Crystal record: Mg4CuSn3 (P4/mmm)

Mg4CuSn3 was modelled from Mg4AgSn3 (P4/mmm) by replacing Ag by Cu.

How was it computed?
Structure relaxed by r2SCAN in our DFT code. Relaxed separately: PBEsol (our DFT code) and the machine-learned potential PET-OMat-S.

Computing times, on virtual CPUs of a shared AMD EPYC server
Method | k-points | One run
r2SCAN (our DFT code) | 12×12×3 | 74 s on 1 CPU
PBEsol (our DFT code) | 12×12×3 | 42 s on 1 CPU
mBEEF (VASP) | 12×12×3 | not given
r2SCAN+rVV10 (VASP) | 12×12×3 | not given
HSE06 (our DFT code) | 10×10×3 | 45 s on 8 CPUs
HSE12 (our DFT code) | 10×10×3 | 46 s on 8 CPUs
PET-OMat-S | n/a | under 1 s on 1 CPU
One run is the wall time to compute the 8-atom cell from scratch, at fixed geometry with those k-points, plus any analysis of its bands, orbitals and charges, which differs between methods.

The resistivity is only the part that phonons cause in a perfect, ordered crystal, by the Boltzmann equation with harmonic phonons and no thermal expansion. In tests, half of 74 compounds measured 1.1 to 2 times r2SCAN's value, or 1.2 to 2.1 times PBEsol's, in part from their defects. A quarter measured more, carbides often several times as much, and a few about a third less than was computed. The mean over directions is the inverse of the mean conductivity, and is near a polycrystal's value. The density of states is a broadened average over interpolated bands, and can be 20% or more from the value at the Fermi level itself. A review of the runs doubts the density of states, as the k-mesh, or the interpolation on it, may be too coarse.

What does the calculation predict?
Property | r2SCAN | PBEsol | PET-OMat-S
Formation energy (eV/atom) | −0.057 | −0.126 | −0.102
Volume per atom (Å³) | 21.38 | 21.16 | 21.90
Resistivity from phonons at 300 K (mean over directions), in μΩ cm | 12.1 | 10.5 | n/a
Bulk modulus (GPa) | n/a | 53 | 47
Density of states at E_F (states/eV per atom) | 0.37 | 0.40 | n/a
Shear modulus (GPa) | n/a | 13 | 12

It has no band gap in r2SCAN, and the states at the Fermi level are mainly Sn p and Mg s. It has none in HSE06 or HSE12 either.

What is known of its stability?
At 0 K, r2SCAN finds no imaginary vibration in a supercell of 256 atoms.

Where are the atoms?
The crystal is tetragonal (P4/mmm). Its primitive cell in POSCAR format:
Mg4CuSn3
1.0
3.2798 0 0
0 3.2798 0
0 0 15.8974
Mg Cu Sn
4 1 3
Direct
0 0 0.0924
0 0 0.9076
0 0 0.3642
0 0 0.6358
0.5 0.5 0
0.5 0.5 0.5
0.5 0.5 0.228
0.5 0.5 0.772